TaCoTi (P3m1)

This crystal was built from TaWMo (P3m1; itself made from W by substitution) by replacing W by Co, then replacing Mo by Ti.

We optimised the atoms and lattice with plane-wave PBE in VASP, keeping the symmetry. For comparison we relaxed it with the machine-learned potential MACE-MPA-0.

Computing times, on virtual CPUs of a shared server
Method | k-points | One run
PBE (VASP) | 10×10×14 | 3.7 min on 1 CPU
MACE-MPA-0 | n/a | under 1 s on 1 CPU
One run is the wall time to compute the 3-atom cell from scratch, at fixed geometry with those k-points, plus any analysis of its bands, orbitals and charges, which differs between methods.

The density of states is a broadened average over interpolated bands, and can be 20% or more from the value at the Fermi level itself. The Fermi velocity is from interpolated bands, which at times puts it 10 to 20% too low. Bulk TaCoTi was computed with parallel spins. At its relaxed geometry under PBE, the lower of two antiparallel starts ends within 15 meV per magnetic atom, so the true order is left open.

Property | PBE | MACE-MPA-0
Formation energy (eV/atom) | 0.046 | −0.012
Spin moment per atom (μB) | 0.22 | n/a
Volume per atom (Å³) | 15.11 | 14.74
Bulk modulus (GPa) | n/a | 150
Density of states at E_F (states/eV per atom) | 1.45 | n/a
Mean Fermi velocity (10⁵ m/s) | 2.0 | n/a

It has no band gap in PBE, and the states at the Fermi level are mainly Ti d, Co d and Ta d.

At 0 K, MACE-MPA-0 finds no imaginary vibration in a supercell of 48 atoms. In PBE it is unstable against its elements.

data_TaCoTi
_symmetry_space_group_name_H-M 'P3m1'
_symmetry_Int_Tables_number 156
_cell_length_a 4.285
_cell_length_b 4.285
_cell_length_c 2.85
_cell_angle_alpha 90
_cell_angle_beta 90
_cell_angle_gamma 120
loop_
_atom_site_label
_atom_site_fract_x
_atom_site_fract_y
_atom_site_fract_z
Ti1 0.3333 0.6667 0.7016
Ta1 0.6667 0.3333 0.2937
Co1 0 0 0.0047